Tetragonal ScIr2In from first principles

The starting structure is a calculated one from the Open Quantum Materials Database.

How was it computed?
Our DFT code relaxed the cell in r2SCAN, with our DFT code's soft PAW datasets, plane waves to 500 eV, Gaussian smearing of 0.1 eV. A copy was also relaxed with PBEsol (our DFT code).

Computing times, on virtual CPUs of a shared AMD EPYC server
Method | k-points | One run
r2SCAN (our DFT code) | 8×8×10 | 22 s on 1 CPU
PBEsol (our DFT code) | 8×8×10 | 24 s on 1 CPU
rMS-RPBEl (VASP) | 8×8×10 | not given
TPSS (VASP) | 8×8×10 | not given
HSE06 (our DFT code) | 7×7×8 | 71 s on 2 CPUs
HISS+SOC (our DFT code) | 7×7×8 | 6.1 min on 8 CPUs
One run is the wall time to compute the 4-atom cell from scratch, at fixed geometry with those k-points, plus any analysis of its bands, orbitals and charges, which differs between methods.

The plasma energy is the unscreened one, from the bands' slopes on the Fermi surface, which was sampled on a fine grid of its own, and not on the k-mesh. It is not the plasmon's energy, which is shifted by transitions between bands. Among metals that have been measured, Drude fits to optical data mostly come within 10% of such values for simple and noble metals. They are up to about 40% lower for transition metals and their compounds, and lower still for strongly correlated ones. The mean over directions is a root mean square. Spin-orbit coupling can matter with Ir: in tests on metals with 5d elements, it lowered the plasma energy by 5% typically and 17% at most. The resistivity is only the part that phonons cause in a perfect, ordered crystal, by the Boltzmann equation with harmonic phonons and no thermal expansion. In tests, half of 74 compounds measured 1.1 to 2 times r2SCAN's value, or 1.2 to 2.1 times PBEsol's, in part from their defects. A quarter measured more, carbides often several times as much, and a few about a third less than was computed. Spin-orbit coupling is left out, and can matter with Ir: in tests with Ta, W, Re, Ir and Pt, leaving it out put the resistivity 4 to 36% low. The mean over directions is the inverse of the mean conductivity, and is near a polycrystal's value.

Where are the atoms?
data_ScIr2In
_symmetry_space_group_name_H-M 'P4/mmm'
_symmetry_Int_Tables_number 123
_cell_length_a 4.336
_cell_length_b 4.336
_cell_length_c 3.511
_cell_angle_alpha 90
_cell_angle_beta 90
_cell_angle_gamma 90
loop_
_atom_site_label
_atom_site_fract_x
_atom_site_fract_y
_atom_site_fract_z
Sc1 0 0 0
In1 0.5 0.5 0
Ir1 0 0.5 0.5

What does the calculation predict?
Property | r2SCAN | PBEsol
Formation energy (eV/atom) | −0.737 | −0.629
Volume per atom (Å³) | 16.51 | 16.22
Resistivity from phonons at 300 K (mean over directions), in μΩ cm | 10.51 | 9.68
Drude plasma energy (mean over directions), in eV | 3.32 | 3.35

It has no band gap in r2SCAN. It has none in HSE06 or HISS+SOC either. Local-orbital vdW-DF2 in the program SIESTA disagrees on the volume per atom, giving 18.13 Å³.

What is known of its stability?
At 0 K, r2SCAN finds no imaginary vibration in a supercell of 144 atoms.